LaZrNO2 (Pmma)

LaZrNO2 was modelled from LaTiNO2 (Pmma) by replacing Ti by Zr.

Method
Structure relaxed by PBE in the program Quantum ESPRESSO. Also run on that structure: PBEsol (VASP). Relaxed separately: the machine-learned potential SevenNet-l3i5.

Computing times, on virtual CPUs of a shared server
Method | k-points | One run
PBE (Quantum ESPRESSO) | 4×6×4 | 5.6 min on 8 CPUs
PBEsol (VASP) | 4×6×4 | not given
SevenNet-l3i5 | n/a | under 1 s on 1 CPU
One run is the wall time to compute the 10-atom cell from scratch, at fixed geometry with those k-points, plus any analysis of its bands, orbitals and charges, which differs between methods.

A machine-learned potential finds that this structure, once disturbed, distorts and gains at least 149 meV per atom.

Structure
The crystal is orthorhombic (Pmma). Its primitive cell in extended XYZ format, in Å:
10
Lattice="6.0225 0 0 0 3.9985 0 0 0 6.0672" pbc="T T T"
N 0 1.999 3.034
N 3.011 1.999 3.034
O 0 1.999 0
O 3.011 1.999 0
O 4.517 0 4.965
O 1.506 0 1.102
Zr 1.506 1.999 1.623
Zr 4.517 1.999 4.444
La 1.506 0 4.761
La 4.517 0 1.306

Zr has 2 N at 2.06 and 4 O at 2.07 to 2.21 Å.

Properties
Property | PBE | SevenNet-l3i5 | PBEsol
Band gap (eV) | 1.42 | n/a | 1.32
Formation energy (eV/atom) | −2.618 | −2.587 | n/a
Volume per atom (Å³) | 14.61 | 14.81 | n/a
Harmonic-mean electron mass (m_e) | n/a | n/a | 0.505

In PBE the gap is direct; the valence edge is mainly N p; the conduction edge is mainly La d and Zr d.

Stability
At 0 K, SevenNet-l3i5 finds it unstable, with imaginary vibration at the zone centre (down to 227i cm⁻¹).